Relaxed structures: NbMo2ReS8

One point defect at a time was put into NbMo2ReS8: S vacancy (site 4 of 4); S interstitial; Nb interstitial. The perfect cell has 24 atoms. Its lattice was held, and the atoms relaxed.

NbMo2ReS8 (Imm2), relaxed in r2SCAN+D3(BJ):
{"group": "Imm2", "cell": {"a": 3.182, "b": 24.737, "c": 5.512}, "sites": [["Mo", "4d", 0, 0.2501, 0.3346], ["Nb", "2a", 0, 0, 0.6655], ["Re", "2b", 0, 0.5, 0.6628], ["S", "4d", 0, 0.0625, 0.3246], ["S", "4d", 0, 0.1873, 0.6674], ["S", "4d", 0, 0.3126, 0.6685], ["S", "4d", 0, 0.4356, 0.3407]]}

NbMo2ReS8 (Imm2), relaxed in rVV10:
{"group": "Imm2", "cell": {"a": 3.228, "b": 24.875, "c": 5.592}, "sites": [["Mo", "4d", 0, 0.2498, 0.3346], ["Nb", "2b", 0, 0.5, 0.6657], ["Re", "2a", 0, 0, 0.6627], ["S", "4d", 0, 0.0649, 0.3401], ["S", "4d", 0, 0.1869, 0.6685], ["S", "4d", 0, 0.3133, 0.6673], ["S", "4d", 0, 0.4369, 0.3252]]}

A neutral S vacancy (site 4 of 4) in NbMo2ReS8 (Imm2), 24-atom cell, relaxed in r2SCAN+D3(BJ):
23
Lattice="-6.3633 0 0 -3.1816 0 5.5116 1.5908 12.3686 2.7558" pbc="T T T"
Nb -4.749 0.033 0.94
Nb -1.614 0.034 0.94
Mo -3.182 6.173 1.842
Mo 0 6.167 1.842
S -6.363 1.618 1.887
Re -6.363 0.019 3.662
S -6.364 4.622 3.682
S -3.181 4.623 3.677
S -6.363 7.722 3.677
S -3.182 7.724 3.678
S -7.981 1.542 4.505
S -4.745 1.542 4.504
Mo -4.772 6.172 4.597
Mo -1.591 6.174 4.598
S -4.773 10.812 4.609
S -1.591 10.789 4.63
S -7.95 4.621 6.434
S -4.776 4.621 6.434
S -7.956 7.722 6.437
S -4.771 7.72 6.436
Re -1.591 12.325 6.402
S -6.366 10.837 7.338
S -3.179 10.838 7.338

A neutral S vacancy (site 4 of 4) in NbMo2ReS8 (Imm2), 24-atom cell, relaxed in rVV10:
23
Lattice="-6.4551 0 0 -3.2276 0 5.5923 1.6138 12.4376 2.7961" pbc="T T T"
Nb -4.817 0.035 0.955
Nb -1.639 0.035 0.955
S -6.455 1.642 1.909
Mo -3.227 6.205 1.869
Mo 0 6.2 1.869
Re -6.455 0.022 3.712
S -6.455 4.633 3.737
S -3.227 4.632 3.732
S -6.455 7.777 3.731
S -3.228 7.779 3.732
S -8.093 1.57 4.577
S -4.818 1.57 4.577
Mo -4.841 6.205 4.665
Mo -1.614 6.207 4.666
S -1.614 10.837 4.696
S -4.842 10.86 4.673
S -8.065 4.631 6.528
S -4.845 4.63 6.528
S -8.07 7.777 6.532
S -4.84 7.776 6.531
Re -1.614 12.402 6.491
S -6.458 10.887 7.446
S -3.225 10.887 7.446

A neutral S interstitial in NbMo2ReS8 (Imm2), 24-atom cell, relaxed in r2SCAN+D3(BJ) (doubtful: the cells may differ in a second way, such as a distortion that only some of them made, so their differences needn't come from the stated change):
25
Lattice="-6.3633 0 0 -3.1816 0 5.5116 1.5908 12.3686 2.7558" pbc="T T T"
S -3.181 1.355 1.008
S -6.364 1.279 1.083
S -4.758 4.874 1.858
S -1.603 4.877 1.857
S -4.792 7.984 1.875
S -1.57 7.993 1.875
Mo -3.181 6.469 2.739
Mo 0.001 6.412 2.784
Nb -3.178 12.112 2.801
Nb -0.004 12.111 2.801
S -7.897 1.238 3.642
S -4.83 1.236 3.642
S -4.771 10.511 3.732
S -1.593 10.547 3.759
S -6.361 4.87 4.635
S -3.182 5.071 4.619
S -6.364 7.978 4.599
S -3.18 7.965 4.621
S -3.186 3.192 4.667
Re -4.774 12.014 5.544
Re -1.591 12.112 5.536
Mo -4.811 6.468 5.56
Mo -1.551 6.464 5.56
S -6.389 10.553 6.448
S -3.157 10.556 6.445

A neutral S interstitial in NbMo2ReS8 (Imm2), 24-atom cell, relaxed in rVV10 (doubtful: the cells may differ in a second way, such as a distortion that only some of them made, so their differences needn't come from the stated change):
25
Lattice="-6.4551 0 0 -3.2276 0 5.5923 1.6138 12.4376 2.7961" pbc="T T T"
S -3.227 1.384 1.021
S -6.456 1.3 1.106
S -4.826 4.88 1.882
S -1.627 4.883 1.88
S -4.862 8.036 1.9
S -1.592 8.046 1.901
Mo 0.001 6.439 2.823
Mo -3.226 6.503 2.772
Nb -3.223 12.187 2.844
Nb -0.005 12.186 2.845
S -8.007 1.262 3.697
S -4.905 1.26 3.696
S -4.84 10.563 3.782
S -1.616 10.602 3.811
S -3.235 3.196 4.749
S -6.453 4.877 4.702
S -3.227 5.1 4.684
S -6.456 8.031 4.663
S -3.226 8.018 4.686
Mo -8.024 6.498 5.642
Mo -4.884 6.502 5.641
Re -4.843 12.078 5.627
Re -1.613 12.185 5.617
S -6.483 10.602 6.548
S -3.2 10.606 6.546

A neutral Nb interstitial in NbMo2ReS8 (Imm2), 24-atom cell, relaxed in r2SCAN+D3(BJ) (doubtful: the cells may differ in a second way, such as a distortion that only some of them made, so their differences needn't come from the stated change):
25
Lattice="-6.3633 0 0 -3.1816 0 5.5116 1.5908 12.3686 2.7558" pbc="T T T"
Nb -3.985 0.087 1.337
Nb -0.867 0.087 1.337
S -5.607 1.709 2.237
S -2.426 1.681 2.293
S -4.016 4.793 3.143
S -0.836 4.848 3.133
S -4.017 7.961 3.141
S -0.835 7.953 3.158
Re -2.426 0.045 4.041
Mo -5.561 6.385 4.031
Mo -2.472 6.388 4.032
Nb -5.608 0.107 4.069
S -7.247 1.652 4.968
S -3.968 1.651 4.968
S -0.835 10.836 5.026
S -4.017 10.863 4.972
S -5.602 4.842 5.899
S -2.432 4.845 5.899
S -5.629 7.946 5.887
S -2.404 7.948 5.888
Mo -4.016 6.394 6.813
Re -4.017 9.392 6.796
Mo -7.199 6.381 6.873
S -5.634 10.862 7.755
S -2.4 10.861 7.755

A neutral Nb interstitial in NbMo2ReS8 (Imm2), 24-atom cell, relaxed in rVV10 (doubtful: the cells may differ in a second way, such as a distortion that only some of them made, so their differences needn't come from the stated change):
25
Lattice="-6.4551 0 0 -3.2276 0 5.5923 1.6138 12.4376 2.7961" pbc="T T T"
Nb -4.041 0.12 1.359
Nb -0.881 0.12 1.359
S -2.461 1.739 2.323
S -5.688 1.758 2.272
S -4.074 4.771 3.188
S -0.848 4.831 3.178
S -4.075 7.989 3.186
S -0.847 7.985 3.206
Nb -5.689 0.135 4.129
Re -2.461 0.08 4.097
Mo -5.64 6.387 4.088
Mo -2.509 6.39 4.09
S -7.347 1.704 5.043
S -4.03 1.703 5.043
S -4.075 10.941 5.042
S -0.847 10.913 5.098
S -5.682 4.824 5.985
S -2.467 4.828 5.984
S -5.713 7.979 5.97
S -2.436 7.982 5.971
Mo -4.074 6.399 6.912
Re -4.075 9.446 6.894
Mo -7.303 6.383 6.974
S -5.718 10.936 7.874
S -2.432 10.935 7.874
